Relaxed structures: Zr2GaN

In Zr2GaN, every Ga atom was replaced by Al or In. Each began in the structure of Zr2GaN, and the atoms and the lattice relaxed within its symmetry.

Zr2GaN (R3m), relaxed in vdW-DF3-opt2 (Quantum ESPRESSO):
{"group": "R3m", "cell": {"a": 3.239, "c": 21.116}, "sites": [["Ga", "3a", 0, 0, 0.4393], ["N", "3a", 0, 0, 0.6076], ["Zr", "3a", 0, 0, 0.0001], ["Zr", "3a", 0, 0, 0.2132]]}

Zr2GaN (R3m), relaxed in vdW-DF2 (SIESTA):
{"group": "R3m", "cell": {"a": 3.334, "c": 21.712}, "sites": [["Ga", "3a", 0, 0, 0.4392], ["N", "3a", 0, 0, 0.608], ["Zr", "3a", 0, 0, 0], ["Zr", "3a", 0, 0, 0.2129]]}

Zr2AlN (R3m), relaxed in r2SCAN (our DFT code):
{"group": "R3m", "cell": {"a": 3.231, "c": 21.8}, "sites": [["Al", "3a", 0, 0, 0.5607], ["N", "3a", 0, 0, 0.3924], ["Zr", "3a", 0, 0, 0.0012], ["Zr", "3a", 0, 0, 0.7856]]}

Zr2AlN (R3m), relaxed in PBEsol (our DFT code):
{"group": "R3m", "cell": {"a": 3.209, "c": 21.651}, "sites": [["Al", "3a", 0, 0, 0.5606], ["N", "3a", 0, 0, 0.3927], ["Zr", "3a", 0, 0, 0.0014], ["Zr", "3a", 0, 0, 0.7852]]}

Zr2AlN (R3m), relaxed in vdW-DF2 (SIESTA):
{"group": "R3m", "cell": {"a": 3.305, "c": 22.194}, "sites": [["Al", "3a", 0, 0, 0.5608], ["N", "3a", 0, 0, 0.3922], ["Zr", "3a", 0, 0, 0.0004], ["Zr", "3a", 0, 0, 0.7864]]}

Zr2InN (R3m), relaxed in vdW-DF3-opt2 (Quantum ESPRESSO):
{"group": "R3m", "cell": {"a": 3.272, "c": 22.39}, "sites": [["In", "3a", 0, 0, 0.4395], ["N", "3a", 0, 0, 0.6073], ["Zr", "3a", 0, 0, 0.2174], ["Zr", "3a", 0, 0, 0.9959]]}

Zr2InN (R3m), relaxed in vdW-DF2 (SIESTA):
{"group": "R3m", "cell": {"a": 3.369, "c": 23.065}, "sites": [["In", "3a", 0, 0, 0.5606], ["N", "3a", 0, 0, 0.3923], ["Zr", "3a", 0, 0, 0.0042], ["Zr", "3a", 0, 0, 0.7828]]}

Zr2AlN (R3m), held on the lattice of Zr2GaN, relaxed in r2SCAN (our DFT code):
{"group": "R3m", "cell": {"a": 3.25, "c": 21.188}, "sites": [["Al", "3a", 0, 0, 0.4393], ["N", "3a", 0, 0, 0.6077], ["Zr", "3a", 0, 0, 0.2139], ["Zr", "3a", 0, 0, 0.9993]]}

Zr2AlN (R3m), held on the lattice of Zr2GaN, relaxed in PBEsol (our DFT code):
{"group": "R3m", "cell": {"a": 3.221, "c": 21.067}, "sites": [["Al", "3a", 0, 0, 0.4394], ["N", "3a", 0, 0, 0.6074], ["Zr", "3a", 0, 0, 0.2142], ["Zr", "3a", 0, 0, 0.9991]]}

Zr2AlN (R3m), held on the lattice of Zr2GaN, relaxed in vdW-DF2 (SIESTA):
{"group": "R3m", "cell": {"a": 3.334, "c": 21.712}, "sites": [["Al", "3a", 0, 0, 0.5608], ["N", "3a", 0, 0, 0.3921], ["Zr", "3a", 0, 0, 0.0002], ["Zr", "3a", 0, 0, 0.7867]]}
